Relaxed structures: Cs2Pb2Br3I3

Biaxial strain was applied to Cs2Pb2Br3I3 in the (010) plane. Positive strain is tensile. Indices refer to the conventional cell of the ordered crystal (Cmmm). The atoms and the rest of the lattice relaxed, so that the only stress is the imposed one.

Cs2Pb2Br3I3 (Cmmm), -0.75% biaxial strain in the (010) plane, relaxed in PBEsol:
{"group": "Cmmm", "cell": {"a": 12.116, "b": 12.616, "c": 5.792}, "sites": [["Br", "2b", 0, 0.5, 0], ["Br", "4h", 0.2145, 0.5, 0.5], ["Cs", "4j", 0, 0.2884, 0.5], ["I", "2a", 0, 0, 0], ["I", "4e", 0.25, 0.25, 0], ["Pb", "4g", 0.2448, 0.5, 0]]}

Cs2Pb2Br3I3 (Cmmm), +0.75% biaxial strain in the (010) plane, relaxed in PBEsol:
{"group": "Cmmm", "cell": {"a": 12.299, "b": 12.579, "c": 5.879}, "sites": [["Br", "2b", 0, 0.5, 0], ["Br", "4h", 0.2154, 0.5, 0.5], ["Cs", "4j", 0, 0.2917, 0.5], ["I", "2a", 0, 0, 0], ["I", "4e", 0.25, 0.25, 0], ["Pb", "4g", 0.245, 0.5, 0]]}

Cs2Pb2Br3I3 (Cmmm), +1.5% biaxial strain in the (010) plane, relaxed in PBEsol:
{"group": "Cmmm", "cell": {"a": 12.39, "b": 12.558, "c": 5.923}, "sites": [["Br", "2b", 0, 0.5, 0], ["Br", "4h", 0.2156, 0.5, 0.5], ["Cs", "4j", 0, 0.2932, 0.5], ["I", "2a", 0, 0, 0], ["I", "4e", 0.25, 0.25, 0], ["Pb", "4g", 0.2451, 0.5, 0]]}

Cs2Pb2Br3I3 (Cmmm), +1.5% biaxial strain in the (010) plane, other dimensions held, relaxed in PBEsol:
{"group": "Cmmm", "cell": {"a": 12.39, "b": 12.595, "c": 5.923}, "sites": [["Br", "2b", 0, 0.5, 0], ["Br", "4h", 0.2156, 0.5, 0.5], ["Cs", "4j", 0, 0.2937, 0.5], ["I", "2a", 0, 0, 0], ["I", "4e", 0.25, 0.25, 0], ["Pb", "4g", 0.2452, 0.5, 0]]}
